Crystal record: Ba3Cr4O9 (R-3)

The starting structure is that of Ba3Lu4O9 (R3), with Lu replaced by Cr.

Method
VASP relaxed the atoms and the lattice in PBE+U, with PBE PAW potentials (O, Cr_pv, Ba_sv_GW), a 520 eV cutoff, Gaussian smearing of 0.05 eV, U = 3.7 eV on Cr d and 5×5×5 k-points along the computed cell's own vectors. r2SCAN was run once at that geometry, with no U, from the same starting spins. Its potential for Cr has the 3p shell in the core. The spins are collinear and spin–orbit coupling is left out, so no moment has an orbital part. An atom's moment is the part within a sphere round it, so the atoms' moments needn't add up to the cell's. In a test, such moments on V to Ni lay typically 0.2 to 0.4 μB from measured ordered moments. In a test, a search of spin orders like the one below ended with antiparallel spins for three in four known antiferromagnets, and with parallel ones for seven in eight ferromagnets.

Computing times, on virtual CPUs of a shared server
Method | k-points | Work | Runs | Total CPU time
PBE+U (VASP) | 5×5×5 | 1 cell of 16 atoms, relaxed | 9 | 2.7 h
r2SCAN (VASP) | 5×5×5 | 1 cell of 16 atoms, fixed geometry | 1 | 49 min
A total includes any relaxation, mostly from another method's geometry, and further runs for band edges, spin states, other properties or references, whose cells and meshes can differ.

The PBE+U formation energy is against the pure elements, each relaxed by the same method but with no U on Cr. It includes the fitted corrections of Wang et al. (2021) that the Materials Project uses: −0.687 eV for each O and −1.999 eV for each Cr. In a test on known compounds, such values lay typically 0.05 eV per atom from measured enthalpies, and over 0.18 in one case of ten. It doesn't show whether the crystal is stable against other compounds.

Structure
The crystal is trigonal (R-3). Its 16-atom cell in POSCAR format:
Ba3Cr4O9
1.0
5.647 0 0
-2.8235 -4.8905 0
0 3.2603 -7.7122
O Cr Ba
9 4 3
Direct
0.9207 0.8414 0.2621
0.9207 0.3414 0.2621
0.4207 0.3414 0.2621
0.326 0.2098 0.5947
0.8837 0.2687 0.5947
0.385 0.711 0.5947
0.5154 0.4731 0.9295
0.9577 0.4141 0.9295
0.4564 0.9718 0.9295
0.585 0.1699 0.7549
0.1379 0.2758 0.4136
0.2564 0.5129 0.7693
0.7035 0.4071 0.1106
0.9971 0.9941 0.9912
0.8444 0.6887 0.5331
0.4207 0.8414 0.2621

Spin moments in μB, in the same order of atoms:
PBE+U: 0.00 0.00 0.00 0.01 0.01 0.01 −0.01 −0.01 −0.01 2.91 2.90 −2.91 −2.90 0.00 0.00 0.00
r2SCAN: 0.00 0.00 0.00 0.02 0.02 0.02 −0.02 −0.02 −0.02 2.82 2.81 −2.82 −2.81 0.00 0.00 0.00

Results
Property | Method and value
Net spin moment of the 16-atom cell | PBE+U gives 0.00 μB, r2SCAN gives 0.00 μB
Formation energy | PBE+U gives −2.548 eV/atom
Volume | PBE+U gives 13.31 Å³ per atom

In PBE+U the state given has antiparallel spins that cancel, and a gap at the computed k-points. Its spins started with sizes of 4 μB on Cr. The crystal was first relaxed from a start with parallel spins, and two other patterns of signs were then tried at that geometry. The lower lay 40 meV per atom of Cr below the first state, so it was relaxed in its turn and is the one given. The first had parallel spins, with a net moment of 12.00 μB for this cell. An order that wasn't tried may lie lower. The relaxation kept the symmetry of the atoms and their starting spins. Any distortions of under 0.02 Å were then averaged out. The crystal started in the space group R3 and ended in R-3. That change may belong to this one state at 0 K, and need not be seen in a sample.